Relaxed structures: As2Te3

The amount of Bi in As2Te3 was varied, by putting it in place of one Te atom (site 1 of 3) in cells of 30, 20 and 10 atoms. In each cell the atoms and the lattice relaxed.

As2Te3 (C2/m), relaxed in rVV10 (our DFT code):
{"group": "C2/m", "cell": {"a": 14.547, "b": 4.136, "c": 10.177, "beta": 96.54}, "sites": [["As", "4i", 0.1155, 0, 0.4393], ["As", "4i", 0.2026, 0.5, 0.14], ["Te", "4i", 0.0297, 0.5, 0.284], ["Te", "4i", 0.1249, 0, 0.9635], ["Te", "4i", 0.2192, 0.5, 0.6603]]}

As2Te3 (C2/m), relaxed in BEEF-vdW (VASP):
{"group": "C2/m", "cell": {"a": 15.013, "b": 4.091, "c": 10.289, "beta": 94.99}, "sites": [["As", "4i", 0.12, 0, 0.4341], ["As", "4i", 0.2062, 0.5, 0.1401], ["Te", "4i", 0.0374, 0.5, 0.2867], ["Te", "4i", 0.1301, 0, 0.9687], ["Te", "4i", 0.2215, 0.5, 0.6663]]}

As2Te3 (C2/m), relaxed in LDA (CP2K):
{"group": "C2/m", "cell": {"a": 14.122, "b": 4.021, "c": 9.758, "beta": 96.14}, "sites": [["As", "4i", 0.1161, 0, 0.4487], ["As", "4i", 0.2009, 0.5, 0.1423], ["Te", "4i", 0.03, 0.5, 0.2863], ["Te", "4i", 0.1236, 0, 0.9632], ["Te", "4i", 0.2177, 0.5, 0.6592]]}

Bi substituting for Te (site 1 of 3) in As2Te3 (C2/m), 5.56% Bi, relaxed in rVV10 (our DFT code):
30
Lattice="7.0554 6.2464 -0.2052 -7.0727 6.2667 0.2109 -1.1378 -4.1649 10.2601" pbc="T T T"
Te 5.27 6.227 0.237
Te -1.794 8.36 0.438
Te -1.723 4.173 0.469
As 2.589 2.112 1.251
As 2.614 6.222 1.266
As -4.429 4.157 1.573
Te 0.062 2.073 2.897
Te 0.05 6.269 2.906
Te 0.068 10.423 2.904
Te 3.61 4.179 3.377
Te -3.429 2.121 3.702
Te -3.432 6.252 3.736
As 1.1 0.005 4.51
As 1.135 4.183 4.459
As 1.109 8.326 4.509
As -2.362 4.221 5.621
As -2.224 0.011 5.829
As -2.249 8.299 5.767
Te 2.33 2.082 6.686
Te 2.297 6.249 6.674
Te -4.759 4.187 6.916
Te -1.172 6.272 7.313
Te -1.194 -2.084 7.413
Te -1.206 2.093 7.386
As 3.305 4.158 8.733
As -3.747 2.109 8.921
As -3.806 6.253 8.873
Bi 0.486 0.012 9.704
Te 0.621 4.204 9.857
Te -6.447 2.071 10.058

Bi substituting for Te (site 1 of 3) in As2Te3 (C2/m), 5.56% Bi, relaxed in BEEF-vdW (VASP) (doubtful: it relaxed to a cell whose proportions differ from the given one's by over 8%):
30
Lattice="7.4899 6.103 0.0265 -7.5028 6.121 0.1014 -0.9606 -3.9686 10.2425" pbc="T T T"
Te 5.487 6.059 0.38
Te -1.976 8.142 0.44
Te -1.96 4.035 0.459
As 2.93 2.031 1.354
As 2.874 6.054 1.39
As -4.542 4.02 1.532
Te 0.267 6.136 2.949
Te 0.285 2.037 2.957
Te 0.271 10.222 3.072
Te 3.845 4.151 3.408
Te -3.657 2.116 3.57
Te -3.614 6.149 3.695
As 1.381 4.098 4.442
As 1.356 -0.001 4.509
As 1.351 8.129 4.56
As -2.452 4.248 5.726
As -2.255 0.105 5.907
As -2.351 8.25 5.897
Te 2.671 2.128 6.91
Te 2.723 6.209 6.873
Te -4.846 4.162 6.963
Te -1.193 6.206 7.235
Te -1.225 -1.988 7.395
Te -1.214 2.117 7.429
As -3.826 2.143 8.925
As 3.638 4.14 8.914
As -3.982 6.21 8.856
Bi 0.857 0.102 9.824
Te -6.463 2.171 10.003
Te 1.019 4.249 9.983

Bi substituting for Te (site 1 of 3) in As2Te3 (C2/m), 5.56% Bi, relaxed in r2SCAN+D3(BJ) (our DFT code):
30
Lattice="7.2784 5.996 0.0282 -7.2837 6.005 0.0834 -0.9241 -3.9084 9.9073" pbc="T T T"
Te 5.36 5.948 0.383
Te -1.899 7.999 0.432
Te -1.873 3.961 0.453
As 2.802 2.016 1.335
As 2.767 5.953 1.354
As -4.43 3.962 1.498
Te 0.239 2.007 2.865
Te 0.228 6.029 2.865
Te 0.242 10.033 2.964
Te 3.737 4.058 3.327
Te -3.533 2.05 3.457
Te -3.497 6.033 3.538
As 1.303 -0.003 4.401
As 1.311 4.019 4.356
As 1.303 7.98 4.456
As -2.326 4.149 5.484
As -2.217 8.085 5.648
As -2.157 0.094 5.662
Te 2.614 2.083 6.635
Te 2.645 6.079 6.628
Te -4.693 4.067 6.689
Te -1.107 6.069 7.008
Te -1.134 -1.962 7.139
Te -1.124 2.069 7.163
As -3.841 6.089 8.548
As -3.698 2.096 8.617
As 3.557 4.063 8.607
Bi 0.811 0.1 9.482
Te 0.972 4.156 9.638
Te -6.301 2.11 9.652

Bi substituting for Te (site 1 of 3) in As2Te3 (C2/m), 5.56% Bi, relaxed in HSE06+D3(BJ) (our DFT code):
30
Lattice="6.8651 5.9804 -0.0688 -6.8459 5.959 0.0666 -0.9311 -3.9832 9.6275" pbc="T T T"
Te -1.601 3.981 0.435
Te 5.167 5.96 0.358
Te -1.688 7.966 0.416
As 2.528 2.034 1.216
As 2.551 5.923 1.238
As -4.284 3.971 1.397
Te 0.084 1.983 2.783
Te 0.101 5.989 2.787
Te 0.136 9.949 2.784
Te 3.538 3.987 3.244
Te -3.282 1.983 3.397
Te -3.286 5.967 3.398
As 1.122 0.009 4.345
As 1.132 3.984 4.3
As 1.146 7.951 4.356
As -2.178 3.989 5.105
As -2.045 -0.002 5.341
As -2.029 7.926 5.29
Te 2.422 2.001 6.358
Te -4.449 3.974 6.429
Te 2.409 5.969 6.363
Te -1.008 5.959 6.831
Te -1.022 -2.022 6.886
Te -1.026 2.012 6.85
As -3.426 1.995 8.291
As 3.411 3.974 8.255
As -3.417 5.96 8.274
Bi 0.628 0.012 9.076
Te -6.088 1.953 9.321
Te 0.778 4.008 9.256

Bi substituting for Te (site 1 of 3) in As2Te3 (C2/m), 5.56% Bi, relaxed in LDA (CP2K):
30
Lattice="6.8169 6.0846 -0.174 -6.8206 6.0901 0.1899 -1.0768 -4.045 9.8445" pbc="T T T"
Te 5.125 6.064 0.248
Te -1.646 4.055 0.446
Te -1.697 8.128 0.433
As 2.492 2.069 1.257
As 2.509 6.045 1.271
As -4.266 4.053 1.546
Te 0.047 2.026 2.794
Te 0.049 6.1 2.799
Te 0.056 10.147 2.809
Te 3.508 4.066 3.285
Te -3.286 2.055 3.535
Te -3.293 6.087 3.547
As 1.052 0 4.41
As 1.071 4.064 4.385
As 1.061 8.103 4.417
As -2.193 4.098 5.353
As -2.115 0.019 5.487
As -2.102 8.097 5.466
Te 2.261 2.033 6.399
Te 2.22 6.091 6.403
Te -4.575 4.075 6.599
Te -1.087 6.095 7.041
Te -1.114 -2.025 7.086
Te -1.118 2.046 7.067
As 3.21 4.057 8.365
As -3.602 2.056 8.527
As -3.639 6.094 8.497
Bi 0.489 0.025 9.33
Te 0.598 4.09 9.464
Te -6.223 2.034 9.636

Bi substituting for Te (site 1 of 3) in As2Te3 (C2/m), 8.33% Bi, relaxed in rVV10 (our DFT code):
20
Lattice="7.076 -2.1407 -0.1544 0.0563 -8.3663 -0.03 1.0279 4.1388 -10.1908" pbc="T T T"
Te 6.608 -2.176 -9.933
Te 6.318 1.999 -9.871
As 3.49 -2.125 -8.961
As 3.574 2.03 -8.992
Te 1.225 -2.148 -7.272
Te 1.139 2.047 -7.177
Te 4.78 -4.226 -6.681
Te 4.719 -0.036 -6.707
As 2.241 -4.262 -5.667
As 2.273 -0.017 -5.541
As 5.78 -2.155 -4.887
As 5.905 -6.292 -4.775
Te 3.495 -6.345 -3.509
Te 3.436 -2.132 -3.476
Te 7.003 -8.424 -3.11
Te 7.001 -4.192 -3.098
As 4.616 -8.422 -1.652
As 4.698 -4.238 -1.413
Bi 1.557 -4.202 -0.613
Te 1.742 -8.364 -0.419

Bi substituting for Te (site 1 of 3) in As2Te3 (C2/m), 8.33% Bi, relaxed in BEEF-vdW (VASP):
20
Lattice="7.2405 -2.0466 -0.0437 -0.0367 -8.311 0.004 0.9541 4.1638 -10.2306" pbc="T T T"
Te 6.71 -2.012 -9.873
Te 6.283 2.111 -9.864
As 3.347 -2.072 -8.992
As 3.55 2.087 -8.998
Te 1.228 -2.032 -7.231
Te 1.192 2.164 -7.089
Te 4.734 0.042 -6.666
Te 4.758 -4.127 -6.615
As 2.221 -4.095 -5.661
As 2.384 0.181 -5.418
As 5.81 -6.269 -4.786
As 5.821 -2.171 -4.753
Te 3.46 -6.243 -3.468
Te 3.506 -2.017 -3.364
Te 6.996 -4.144 -3.086
Te 6.948 -8.317 -3.043
As 4.595 -8.358 -1.625
As 4.838 -4.183 -1.249
Bi 1.535 -4.164 -0.565
Te 1.663 -8.319 -0.357

Bi substituting for Te (site 1 of 3) in As2Te3 (C2/m), 8.33% Bi, relaxed in r2SCAN+D3(BJ) (our DFT code):
20
Lattice="7.0238 -2.0177 -0.0533 -0.0175 -8.129 0.002 0.931 4.0678 -9.9276" pbc="T T T"
Te 6.441 -2.008 -9.586
Te 6.149 2.045 -9.565
As 3.327 -1.998 -8.684
As 3.473 2.029 -8.696
Te 1.154 -2.004 -7.001
Te 1.105 2.076 -6.926
Te 4.622 -4.055 -6.461
Te 4.594 0.022 -6.502
As 2.162 -4.062 -5.448
As 2.239 0.076 -5.322
As 5.681 -2.088 -4.676
As 5.713 -6.109 -4.616
Te 3.386 -6.098 -3.342
Te 3.394 -2.007 -3.314
Te 6.804 -8.144 -2.95
Te 6.846 -4.042 -2.981
As 4.473 -8.153 -1.537
As 4.626 -4.091 -1.292
Bi 1.521 -4.058 -0.553
Te 1.662 -8.118 -0.337

Bi substituting for Te (site 1 of 3) in As2Te3 (C2/m), 8.33% Bi, relaxed in HSE06+D3(BJ) (our DFT code):
20
Lattice="6.8339 -1.9957 -0.0573 -0.0047 -7.9957 -0.0005 0.9066 3.9961 -9.6373" pbc="T T T"
Te 6.234 -2 -9.261
Te 6.022 2.006 -9.234
As 3.283 -1.961 -8.419
As 3.401 1.998 -8.447
Te 1.073 -1.993 -6.822
Te 0.995 2.019 -6.764
Te 4.487 -4.006 -6.286
Te 4.455 0.019 -6.309
As 2.056 -4.017 -5.266
As 2.077 0.044 -5.201
As 5.562 -2.05 -4.59
As 5.657 -6.014 -4.463
Te 3.333 -5.999 -3.228
Te 3.306 -1.996 -3.232
Te 6.695 -8.024 -2.855
Te 6.726 -3.963 -2.875
As 4.386 -8.017 -1.462
As 4.475 -4.036 -1.278
Bi 1.508 -3.986 -0.59
Te 1.627 -7.977 -0.369

Bi substituting for Te (site 1 of 3) in As2Te3 (C2/m), 8.33% Bi, relaxed in LDA (CP2K):
20
Lattice="6.8432 -2.0417 -0.1238 0.0157 -8.1082 -0.0123 0.9855 4.036 -9.7891" pbc="T T T"
Te 6.308 -2.055 -9.491
Te 6.14 1.995 -9.467
As 3.402 -2.017 -8.537
As 3.465 1.978 -8.54
Te 1.114 -2.046 -6.96
Te 1.066 2.025 -6.915
Te 4.536 -0.008 -6.466
Te 4.58 -4.07 -6.437
As 2.13 -4.096 -5.341
As 2.132 -0.001 -5.293
As 5.666 -2.057 -4.672
As 5.708 -6.084 -4.632
Te 3.346 -6.102 -3.368
Te 3.314 -2.042 -3.352
Te 6.768 -8.148 -2.966
Te 6.776 -4.048 -2.957
As 4.386 -8.129 -1.518
As 4.444 -4.072 -1.412
Bi 1.505 -4.057 -0.539
Te 1.659 -8.104 -0.389

Bi substituting for Te (site 1 of 3) in As2Te3 (C2/m), 16.7% Bi, relaxed in rVV10 (our DFT code):
10
Lattice="-0.0197 -4.2054 0.0098 7.0495 2.1344 -0.1114 -0.9847 -0.0318 10.2007" pbc="T T T"
Te 5.486 -2.065 0.328
As 2.301 -2.115 1.238
Te 0.213 -2.092 3.02
Te 3.731 -0.008 3.539
As 1.281 0.018 4.693
As 4.763 -2.119 5.359
Te 2.407 -2.099 6.781
Te 5.923 -0.012 7.122
As 3.654 0.02 8.754
Bi 0.466 -0.043 9.661

Bi substituting for Te (site 1 of 3) in As2Te3 (C2/m), 16.7% Bi, relaxed in BEEF-vdW (VASP):
10
Lattice="-0.0184 -4.1782 0.0093 7.1759 2.1179 -0.0739 -0.9479 -0.0302 10.2362" pbc="T T T"
Te 5.591 -2.054 0.31
As 2.289 -2.101 1.235
Te 0.306 -2.079 3.091
Te 3.817 -0.008 3.593
As 1.404 0.019 4.752
As 4.842 -2.11 5.404
Te 2.516 -2.089 6.824
Te 6.011 -0.012 7.144
As 3.792 0.022 8.797
Bi 0.481 -0.04 9.708

Bi substituting for Te (site 1 of 3) in As2Te3 (C2/m), 16.7% Bi, relaxed in r2SCAN+D3(BJ) (our DFT code):
10
Lattice="-0.0132 -4.0948 0.0066 6.9593 2.0678 -0.0585 -0.9018 -0.0226 9.9563" pbc="T T T"
Te 5.421 -2.023 0.342
As 2.248 -2.057 1.213
Te 0.263 -2.039 2.997
Te 3.701 -0.007 3.478
As 1.33 0.015 4.637
As 4.745 -2.065 5.243
Te 2.454 -2.046 6.641
Te 5.879 -0.01 6.972
As 3.667 0.015 8.571
Bi 0.513 -0.03 9.428

Bi substituting for Te (site 1 of 3) in As2Te3 (C2/m), 16.7% Bi, relaxed in HSE06+D3(BJ) (our DFT code):
10
Lattice="0.0237 -4.0246 -0.0167 6.7711 1.9707 -0.0145 -0.8367 0.0421 9.5992" pbc="T T T"
Te 5.325 -2.069 0.421
As 2.259 -2.038 1.176
Te 0.224 -2.036 2.887
Te 3.597 0.006 3.319
As 1.248 0.005 4.516
As 4.689 -1.955 5.001
Te 2.449 -2.028 6.422
Te 5.801 0 6.73
As 3.628 0.031 8.318
Bi 0.57 0.026 9.05

Bi substituting for Te (site 1 of 3) in As2Te3 (C2/m), 16.7% Bi, relaxed in LDA (CP2K):
10
Lattice="-0.0043 -4.0759 0.0025 6.7769 2.044 -0.1192 -0.9691 -0.0102 9.8742" pbc="T T T"
Te 5.26 -2.027 0.317
As 2.288 -2.055 1.237
Te 0.151 -2.033 2.901
Te 3.567 -0.008 3.398
As 1.167 0.009 4.557
As 4.635 -2.047 5.155
Te 2.317 -2.035 6.529
Te 5.722 -0.011 6.893
As 3.442 0.019 8.423
Bi 0.47 -0.023 9.377
